Relaxed structures: Al2SeS

Sheets with different numbers of (0001) layers were taken from layered Al2SeS, stacked as in the bulk. Each sheet stands free in vacuum, and its atoms and in-plane lattice relaxed.

A sheet of Al2SeS (P63mc), 1 layer, relaxed in PBE+D3(BJ) (VASP):
4
Lattice="3.6384 0 0 -1.8192 3.1509 0 0 0 17.8105" pbc="T T F"
Se 1.819 1.05 6.496
Al 0 2.101 7.715
Al 0 2.101 10.286
S 1.819 1.05 11.315

A sheet of Al2SeS (P63mc), 2 layers, relaxed in PBE+D3(BJ) (VASP):
8
Lattice="3.637 0 0 -1.8185 3.1498 0 0 0 25.8271" pbc="T T F"
Se 1.819 1.05 6.492
Al 0 2.1 7.712
Al 0 2.1 10.281
S 1.819 1.05 11.307
Se 0 2.1 14.519
Al 1.819 1.05 15.737
Al 1.819 1.05 18.306
S 0 2.1 19.336

A sheet of Al2SeS (P63mc), 3 layers, relaxed in PBE+D3(BJ) (VASP):
12
Lattice="3.6368 0 0 -1.8184 3.1495 0 0 0 33.8437" pbc="T T F"
Se 1.818 1.05 6.5
Al 0 2.1 7.719
Al 0 2.1 10.288
S 1.818 1.05 11.314
Se 0 2.1 14.517
Al 1.818 1.05 15.734
Al 1.818 1.05 18.301
S 0 2.1 19.326
Se 1.818 1.05 22.529
Al 0 2.1 23.746
Al 0 2.1 26.315
S 1.818 1.05 27.345
